Crystal record: Fe9PtSn2 (Cmmm)

The starting structure is that of Fe3Sn (Pm-3m), with 1/3 of the Sn replaced by Pt in one ordered arrangement.

We optimised the atoms and lattice with plane-wave PBEsol in GPAW, keeping the symmetry. For comparison we relaxed it with the machine-learned potential MACE-MPA-0.

Computing times, on virtual CPUs of a shared server
Method | k-points | One run
PBEsol (GPAW) | 6×6×8 | 7.2 min on 8 CPUs
MACE-MPA-0 | n/a | under 1 s on 1 CPU
One run is the wall time to compute the 12-atom cell from scratch, at fixed geometry with those k-points, plus any analysis of its bands, orbitals and charges, which differs between methods.

The density of states is a broadened average over interpolated bands, and can be 20% or more from the value at the Fermi level itself. The spins were started parallel, and another order may lie lower. The k-mesh alone can make changes of about 3% in the density of states, so its trend here is hardly resolved.

data_Fe9PtSn2
_symmetry_space_group_name_H-M 'Cmmm'
_symmetry_Int_Tables_number 65
_cell_length_a 5.258
_cell_length_b 15.776
_cell_length_c 3.739
_cell_angle_alpha 90
_cell_angle_beta 90
_cell_angle_gamma 90
loop_
_atom_site_label
_atom_site_fract_x
_atom_site_fract_y
_atom_site_fract_z
Fe1 0.2453 0.0811 0.5
Fe2 0 0.1656 0
Fe3 0.25 0.25 0.5
Fe4 0 0.5 0
Sn1 0 0.3344 0
Pt1 0 0 0

Formation energy (eV/atom): PBEsol gives 0.025, MACE-MPA-0 gives 0.058
Spin moment per atom (μB): PBEsol gives 1.76
Volume per atom (Å³): PBEsol gives 12.92, MACE-MPA-0 gives 13.68
Bulk modulus (GPa): MACE-MPA-0 gives 147
Density of states within 0.4 eV of E_F (states/eV per atom): PBEsol gives 0.90

It has no band gap in PBEsol, and the states at the Fermi level are mainly Fe d.

At 0 K, MACE-MPA-0 finds no imaginary vibration in a supercell of 24 atoms. In PBEsol it is unstable against its elements.